Computed properties of BaFe2SnO6 (P4/mmm)

BaFe2SnO6 was derived from PbFe2SnO6 (C2/m; itself made from BiFeO3 by substitution) by replacing Pb by Ba.

Structure relaxed by PBE in the program VASP. Also run on that structure: r2SCAN (VASP). Relaxed separately: the machine-learned potential PET-OMat-S.

Computing times, on virtual CPUs of a shared server
Method | k-points | One run
PBE (VASP) | 8×8×4 | 4.9 min on 2 CPUs
r2SCAN (VASP) | 8×8×4 | 6.3 min on 4 CPUs
PET-OMat-S | n/a | under 1 s on 1 CPU
One run is the wall time to compute the 10-atom cell from scratch, at fixed geometry with those k-points, plus any analysis of its bands, orbitals and charges, which differs between methods.

A machine-learned potential finds that this structure, once disturbed, distorts and gains at least 236 meV per atom. The density of states is a broadened average over interpolated bands, and can be 20% or more from the value at the Fermi level itself. PBE often misses the gap of magnetic compounds like this one. Bulk BaFe2SnO6 was computed with parallel spins. At its relaxed geometry under PBE, one antiparallel start ends about 160 meV per magnetic atom higher, and no other order was tried.

Formation energy (eV/atom): PBE gives −1.472
Spin moment per atom (μB): PBE gives 0.67, r2SCAN gives 0.78
Volume per atom (Å³): PBE gives 11.85, PET-OMat-S gives 12.33
Bulk modulus (GPa): PET-OMat-S gives 140
Density of states at E_F (states/eV per atom): PBE gives 0.38, r2SCAN gives 0.35

It has no band gap in PBE, and the states at the Fermi level are mainly Fe d and O p. With 10×10×5 k-points in place of 8×8×4, PBE gives a density of states at E_F of 0.43 states/eV per atom.

At 0 K, PET-OMat-S finds it unstable, with imaginary vibration at the zone centre (down to 145i cm⁻¹).

Tetragonal, P4/mmm (No. 123), with a = 3.913 Å, c = 7.744 Å
O 4i (0, 1/2, 0.234), 1c (1/2, 1/2, 0), 1d (1/2, 1/2, 1/2)
Fe 2h (1/2, 1/2, 0.244)
Sn 1a (0, 0, 0)
Ba 1b (0, 0, 1/2)